Trigonal MgAgCl3 from first principles

The starting structure is a calculated one, made by putting other elements into a structure from the Materials Project or the Crystallography Open Database and relaxing it with the learned potential PET-OMat.

How was it computed?
VASP relaxed the cell in HSE06, with PBE PAW potentials (Mg, Cl, Ag), a 500 eV cutoff, Gaussian smearing of 0.02 eV, 25% exact exchange screened at 0.2 1/Å, and energies, forces and stresses corrected to twice the k-points along each axis by r2SCAN's change. A copy was also relaxed with r2SCAN (VASP) and the machine-learned potential PET-OMAD-S.

Computing times, on virtual CPUs of a shared AMD EPYC server
Method | k-points | One run
HSE06 (VASP) | 3×3×3 | 5.8 min on 8 CPUs
r2SCAN (VASP) | 5×5×5 | 4.3 min on 4 CPUs
r2SCAN+D3(BJ) (VASP) | 5×5×5 | 7.7 min on 1 CPU
MGGAC (VASP) | 5×5×5 | 6 min on 1 CPU
B3LYP (VASP) | 3×3×3 | 3.8 min on 8 CPUs
HSE06+BSE (VASP) | 4×4×4 | 14 min on 16 CPUs
PET-OMAD-S | n/a | under 1 s on 1 CPU
One run is the wall time to compute the 10-atom cell from scratch, at fixed geometry with those k-points, plus any analysis of its bands, orbitals and charges, which differs between methods. Semilocal runs correct the energies, forces and stresses of HSE06 (VASP) for a coarse k-mesh, and a single run's time leaves them out. The time of a method with +BSE in its name includes its semilocal bands and screening, but not the run whose gap it borrows.

The HSE06 k-mesh is coarse, which can put its gap about 0.05 eV off.

Where are the atoms?
The crystal is trigonal (R-3). Its primitive cell in POSCAR format:
MgAgCl3
1.0
3.2754 1.8911 6.116
-3.2754 1.8911 6.116
0 -3.7821 6.116
Mg Cl Ag
2 6 2
Direct
0.6626 0.6626 0.6626
0.3374 0.3374 0.3374
0.4536 0.7095 0.0696
0.5464 0.2905 0.9304
0.7095 0.0696 0.4536
0.2905 0.9304 0.5464
0.0696 0.4536 0.7095
0.9304 0.5464 0.2905
0.8692 0.8692 0.8692
0.1308 0.1308 0.1308

What does the calculation predict?
Property | Method and value
Band gap (eV) | HSE06 gives 4.56, r2SCAN gives 3.58
Formation energy (eV/atom) | HSE06 gives −1.418, r2SCAN gives −1.524, PET-OMAD-S gives −1.303
Volume per atom (Å³) | HSE06 gives 22.73, r2SCAN gives 22.20, PET-OMAD-S gives 21.58
Bulk modulus (GPa) | PET-OMAD-S gives 44

In HSE06 the gap is indirect; the conduction edge is mainly Ag s and Cl s. Excitons were added by the Bethe-Salpeter equation (HSE06+BSE, in VASP), on r2SCAN bands moved rigidly to the gap of HSE06. In tests, such excitons' binding energies lay 10 to 90% above those of published calculations. The ions are held still. In a polar crystal their screening weakens the real binding, at times severalfold if it is well under 1 eV. The equation's k-mesh and limited bands can put its refractive index 5% off, or 10% near the absorption edge. HSE06's gap is often 1 to 3 eV too narrow in a wide-gap crystal, and about 1 eV in a thin film, which puts the excitons too low by as much, and an index up to 15% too high. In HSE06+BSE, the lowest direct exciton's binding energy is 1.10 eV, the lowest bright exciton's energy is 3.56 eV and the mean refractive index at 589 nm is 1.93. The binding energy counts from the smallest direct gap, and that exciton is dark or weak.

What is known of its stability?
At 0 K, PET-OMAD-S finds no imaginary vibration in a supercell of 80 atoms.